In5PAs3Sb (Cm)

The starting structure is that of InAs (F-43m), with 1/5 of the As replaced by P and 1/5 of the As replaced by Sb in one ordered arrangement.

We optimised the atoms and lattice with plane-wave r2SCAN in VASP, keeping the symmetry. We then ran the hybrid HSE06 (VASP) on the result. For comparison we relaxed it with PBEsol (VASP) and the machine-learned potential PET-MAD-S 1.6.

Computing times, on virtual CPUs of a shared server
Method | k-points | One run
r2SCAN (VASP) | 6×6×6 | not given
r2SCAN (GPAW) | 6×6×6 | 13 min on 8 CPUs
PBEsol (VASP) | 6×6×6 | not given
LAK (VASP) | 6×6×6 | not given
HSE06 (VASP) | 3×3×3 | not given
PET-MAD-S 1.6 | n/a | under 1 s on 1 CPU
One run is the wall time to compute the 10-atom cell from scratch, at fixed geometry with those k-points, plus any analysis of its bands, orbitals and charges, which differs between methods.

The formation energy's elemental references include orthorhombic P.

Method | Band gap (eV) | Formation energy (eV/atom) | Volume per atom (Å³) | Bulk modulus (GPa)
r2SCAN | 0.04 | −0.342 | 29.15 | n/a
HSE06 | 0.38 | n/a | n/a | n/a
PBEsol | 0.00 | −0.158 | 28.82 | n/a
PET-MAD-S 1.6 | n/a | −0.335 | 29.02 | 55

The r2SCAN gap is so narrow that the bands may be crossed or inverted.

At 0 K, PET-MAD-S 1.6 finds no imaginary vibration in a supercell of 80 atoms.

The crystal is monoclinic (Cm). Its primitive cell in POSCAR format:
In5PAs3Sb
1.0
0 -4.3574 0
-7.2125 2.1787 0.0053
-1.9602 -2.1787 -9.275
P As In Sb
1 3 5 1
Direct
0.0063 0.0049 0.9922
0.3943 0.5993 0.8106
0.7974 0.2015 0.6066
0.6002 0.3956 0.1951
0.8532 0.6607 0.9543
0.2492 0.2524 0.7539
0.6427 0.8508 0.5654
0.0397 0.4278 0.3484
0.4647 0.0577 0.1283
0.2022 0.7995 0.3951